Computed properties of PtTa2S4Se2 (C2/m)

PtTa2S4Se2 was modelled from PtNb2S4Se2 (C2/m) by replacing Nb by Ta.

r2SCAN+D3(BJ): meta-GGA DFT (our DFT code), gave the structure
HSE06+D3(BJ): hybrid DFT (our DFT code), relaxed for itself
rVV10: plane-wave DFT (our DFT code), relaxed for itself

Computing times, on virtual CPUs of a shared AMD EPYC server
Method | k-points | One run
r2SCAN+D3(BJ) (our DFT code) | 9×9×9 | 2.4 min on 2 CPUs
rVV10 (our DFT code) | 9×9×9 | 2.3 min on 1 CPU
r2SCAN+rVV10 (VASP) | 9×9×9 | not given
HSE06+D3(BJ) (our DFT code) | 9×9×9 | 92 s on 16 CPUs
One run is the wall time to compute the 9-atom cell from scratch, at fixed geometry with those k-points, plus any analysis of its bands, orbitals and charges, which differs between methods.

The formation energy's elemental references include the S8 molecule. HSE06+D3(BJ) (our DFT code): In tests on layered crystals, this functional made a layer's own lattice about 1% too small, and put the layers about 3% too close. HSE06+D3(BJ) tends to make a metal's bands too wide and its moments too large, so a GGA is often nearer to measurement. The density of states is a broadened average over interpolated bands, and can be 20% or more from the value at the Fermi level itself.

Property | r2SCAN+D3(BJ) | HSE06+D3(BJ) | rVV10
Formation energy (eV/atom) | −0.984 | −1.003 | −0.857
Volume per atom (Å³) | 20.22 | 18.86 | 20.99
Bulk modulus (GPa) | 47 | n/a | 45
Density of states within 0.4 eV of E_F (states/eV per atom) | 0.14 | 0.11 | 0.16
Shear modulus (GPa) | 26 | n/a | 22

It has no band gap in r2SCAN+D3(BJ). It has none in HSE06+D3(BJ) either.

At 0 K, rVV10 finds no imaginary vibration at the zone centre.

The crystal is monoclinic (C2/m). Its primitive cell in extended XYZ format, in Å:
9
Lattice="0 0 -3.3054 -4.0355 -4.5635 1.6527 -8.0257 4.5664 1.6527" pbc="T T T"
S -9.865 0.766 0
S -2.196 -0.763 0
S -7.565 -1.096 0
S -4.496 1.099 0
Se -7.013 2.329 -1.653
Se -5.049 -2.327 1.653
Ta -2.642 1.027 -1.653
Ta -9.42 -1.024 1.653
Pt 0 0 0